Relaxed structures: Na2Bi2O2SSe

The S and Se atoms of Na2Bi2O2SSe were arranged in different patterns on the sites that they share. All patterns used one cell of 24 atoms with 6 of these sites, and the atoms and the lattice relaxed.

Na2Bi2O2SSe (Cmm2), P4mm order, relaxed in r2SCAN (VASP):
{"group": "Cmm2", "cell": {"a": 5.716, "b": 5.717, "c": 9.383}, "sites": [["Bi", "2a", 0, 0, 0.6399], ["Bi", "2b", 0, 0.5, 0.3837], ["Na", "4c", 0.25, 0.25, 0.0003], ["O", "4c", 0.25, 0.25, 0.5132], ["S", "2b", 0, 0.5, 0.8107], ["Se", "2a", 0, 0, 0.2089]]}

Na2Bi2O2SSe (started in Cmm2), P4mm order, relaxed in PBEsol (VASP) (doubtful: it relaxed to a cell whose proportions differ from the given one's by over 8%):
{"group": "P4mm", "cell": {"a": 4.022, "c": 9.318}, "sites": [["Bi", "1a", 0, 0, 0.6415], ["Bi", "1b", 0.5, 0.5, 0.3826], ["Na", "2c", 0, 0.5, 0.9999], ["O", "2c", 0, 0.5, 0.5134], ["S", "1b", 0.5, 0.5, 0.8069], ["Se", "1a", 0, 0, 0.2125]]}

Na2Bi2O2SSe (Cm), unstable to distortion according to a learned potential, relaxed in PBEsol (VASP) (doubtful: it relaxed to a cell whose proportions differ from the given one's by over 8%):
{"group": "Cm", "cell": {"a": 17.073, "b": 5.69, "c": 9.32, "beta": 90.37}, "sites": [["Bi", "2a", 0.0014, 0, 0.6449], ["Bi", "2a", 0.1641, 0, 0.3841], ["Bi", "2a", 0.1667, 0.5, 0.6433], ["Bi", "2a", 0.3323, 0.5, 0.3866], ["Bi", "2a", 0.3344, 0, 0.6435], ["Bi", "2a", 0.499, 0, 0.3848], ["Na", "4b", 0.0825, 0.2469, 0.0062], ["Na", "4b", 0.2489, 0.2469, 0.0071], ["Na", "4b", 0.4194, 0.2498, 0.018], ["O", "4b", 0.0827, 0.2503, 0.515], ["O", "4b", 0.2494, 0.2513, 0.5151], ["O", "4b", 0.4175, 0.2496, 0.515], ["S", "2a", 0.0033, 0, 0.2129], ["S", "2a", 0.1658, 0, 0.8106], ["S", "2a", 0.4982, 0, 0.8143], ["Se", "2a", 0.1665, 0.5, 0.2164], ["Se", "2a", 0.3324, 0, 0.2198], ["Se", "2a", 0.335, 0.5, 0.8084]]}

Na2Bi2O2SSe (Cmm2), Cmm2 order, unstable to distortion according to a learned potential, relaxed in PBEsol (VASP) (doubtful: it relaxed to a cell whose proportions differ from the given one's by over 8%):
{"group": "Cmm2", "cell": {"a": 5.691, "b": 17.061, "c": 9.318}, "sites": [["Bi", "2a", 0, 0, 0.6143], ["Bi", "2b", 0, 0.5, 0.3547], ["Bi", "4e", 0, 0.1671, 0.3567], ["Bi", "4e", 0, 0.3341, 0.6152], ["Na", "4c", 0.25, 0.25, 0.0027], ["Na", "8f", 0.2436, 0.4166, 0.983], ["O", "4c", 0.25, 0.25, 0.4848], ["O", "8f", 0.2486, 0.0833, 0.4851], ["S", "2b", 0, 0.5, 0.7835], ["S", "4e", 0, 0.3363, 0.1889], ["Se", "2a", 0, 0, 0.1888], ["Se", "4e", 0, 0.1694, 0.7837]]}
